Tetragonal YIr2GaSi from first principles

The starting structure is a calculated one, made by putting other elements into a structure from the Materials Project or the Crystallography Open Database and relaxing it with the learned potential PET-OMat.

How was it computed?
r2SCAN: meta-GGA DFT (our DFT code), gave the structure
HSE06: hybrid DFT (our DFT code), at the r2SCAN geometry
PBEsol: plane-wave DFT (our DFT code), relaxed for itself

Computing times, on virtual CPUs of a shared AMD EPYC server
Method | k-points | One run
r2SCAN (our DFT code) | 8×8×3 | 48 s on 1 CPU
r2SCAN (VASP) | 8×8×3 | not given
PBEsol (our DFT code) | 8×8×3 | 23 s on 1 CPU
r2SCAN+SOC (our DFT code) | 8×8×3 | 53 s on 2 CPUs
OFR2 (VASP) | 8×8×3 | not given
HSE06 (our DFT code) | 8×8×3 | 56 s on 6 CPUs
HSE12s (our DFT code) | 8×8×3 | 51 s on 6 CPUs
One run is the wall time to compute the 10-atom cell from scratch, at fixed geometry with those k-points, plus any analysis of its bands, orbitals and charges, which differs between methods.

HSE06 tends to make a metal's bands too wide and its moments too large, so a GGA is often nearer to measurement. The density of states is a broadened average over interpolated bands, and can be 20% or more from the value at the Fermi level itself.

Where are the atoms?
The crystal is tetragonal (P4/nmm). Its primitive cell in POSCAR format:
YIr2GaSi
1.0
4.0912 0 0
0 4.0912 0
0 0 10.2171
Si Ga Y Ir
2 2 2 4
Direct
0.5 0 0.875
0 0.5 0.125
0 0 0.5
0.5 0.5 0.5
0.5 0 0.246
0 0.5 0.754
0 0 0
0.5 0.5 0
0.5 0 0.6459
0 0.5 0.3541

What is known of its stability?
At 0 K, PBEsol finds no imaginary vibration at the zone centre, though the machine-learned potential PET-OMat-S finds it unstable, with imaginary vibration in a supercell of 40 atoms (down to 34i cm⁻¹).

What does the calculation predict?
Property | Method and value
Formation energy (eV/atom) | r2SCAN gives −1.048, PBEsol gives −0.962
Volume per atom (Å³) | r2SCAN gives 17.10, PBEsol gives 16.87
Bulk modulus (GPa) | PBEsol gives 179
Density of states at E_F (states/eV per atom) | r2SCAN gives 0.54, HSE06 gives 0.45, PBEsol gives 0.57
Shear modulus (GPa) | PBEsol gives 52
Debye temperature from elasticity (K) | PBEsol gives 282

It has no band gap in r2SCAN. It has none in HSE06 or HSE12s either.